Relaxed structures: TiTaAl2

In TiTaAl2, every Ti atom was replaced by Nb or Ru. Each began in the structure of TiTaAl2, and the atoms and the lattice relaxed within its symmetry.

NbTaAl2 (I4/mmm), relaxed in PBE (VASP):
{"group": "I4/mmm", "cell": {"a": 4.006, "c": 8.386}, "sites": [["Al", "4d", 0, 0.5, 0.25], ["Nb", "2a", 0, 0, 0], ["Ta", "2b", 0, 0, 0.5]]}

RuTaAl2 (I4/mmm), unstable to distortion according to a learned potential, relaxed in PBE (VASP):
{"group": "I4/mmm", "cell": {"a": 3.918, "c": 8.062}, "sites": [["Al", "4d", 0, 0.5, 0.25], ["Ru", "2a", 0, 0, 0], ["Ta", "2b", 0, 0, 0.5]]}

RuTaAl2 (I4/mmm), held on the lattice of TiTaAl2, relaxed in PBEsol (our DFT code):
{"group": "I4/mmm", "cell": {"a": 3.959, "c": 8.15}, "sites": [["Al", "4d", 0, 0.5, 0.25], ["Ru", "2a", 0, 0, 0], ["Ta", "2b", 0, 0, 0.5]]}

RuTaAl2 (I4/mmm), held on the lattice of TiTaAl2, relaxed in PBE (VASP):
{"group": "I4/mmm", "cell": {"a": 3.998, "c": 8.214}, "sites": [["Al", "4d", 0, 0.5, 0.25], ["Ru", "2a", 0, 0, 0], ["Ta", "2b", 0, 0, 0.5]]}
